Relaxed structures: ZnLa4HgSe8

Biaxial strain was applied to ZnLa4HgSe8 in the (001) plane. Positive strain is tensile. The atoms and the rest of the lattice relaxed, so that the only stress is the imposed one.

ZnLa4HgSe8 (I-4), -2% biaxial strain in the (001) plane, relaxed in PBE (Quantum ESPRESSO):
{"group": "I-4", "cell": {"a": 9.792, "c": 9.279}, "sites": [["Hg", "2a", 0, 0, 0], ["La", "8g", 0.2418, 0.7514, 0.6187], ["Se", "8g", 0.0515, 0.7535, 0.8736], ["Se", "8g", 0.0521, 0.7271, 0.3658], ["Zn", "2c", 0, 0.5, 0.25]]}

ZnLa4HgSe8 (I-4), -1% biaxial strain in the (001) plane, relaxed in PBE (Quantum ESPRESSO):
{"group": "I-4", "cell": {"a": 9.892, "c": 9.18}, "sites": [["Hg", "2a", 0, 0, 0], ["La", "8g", 0.2452, 0.7515, 0.6185], ["Se", "8g", 0.0499, 0.7564, 0.8709], ["Se", "8g", 0.0509, 0.7246, 0.3681], ["Zn", "2c", 0, 0.5, 0.25]]}

ZnLa4HgSe8 (I-4), +1% biaxial strain in the (001) plane, relaxed in PBE (Quantum ESPRESSO):
{"group": "I-4", "cell": {"a": 10.091, "c": 8.993}, "sites": [["Hg", "2a", 0, 0, 0], ["La", "8g", 0.2485, 0.2498, 0.3813], ["Se", "8g", 0.0476, 0.761, 0.8672], ["Se", "8g", 0.0488, 0.7207, 0.3718], ["Zn", "2c", 0, 0.5, 0.25]]}

ZnLa4HgSe8 (I-4), +2% biaxial strain in the (001) plane, relaxed in PBE (Quantum ESPRESSO):
{"group": "I-4", "cell": {"a": 10.191, "c": 8.907}, "sites": [["Hg", "2a", 0, 0, 0], ["La", "8g", 0.2485, 0.2514, 0.3812], ["Se", "8g", 0.0467, 0.7628, 0.866], ["Se", "8g", 0.048, 0.719, 0.3731], ["Zn", "2c", 0, 0.5, 0.25]]}

ZnLa4HgSe8 (I-4), +2% biaxial strain in the (001) plane, other dimensions held, relaxed in PBE (Quantum ESPRESSO):
{"group": "I-4", "cell": {"a": 10.191, "c": 9.085}, "sites": [["Hg", "2a", 0, 0, 0], ["La", "8g", 0.2487, 0.2505, 0.3805], ["Se", "8g", 0.0485, 0.7631, 0.8678], ["Se", "8g", 0.0493, 0.7188, 0.3722], ["Zn", "2c", 0, 0.5, 0.25]]}
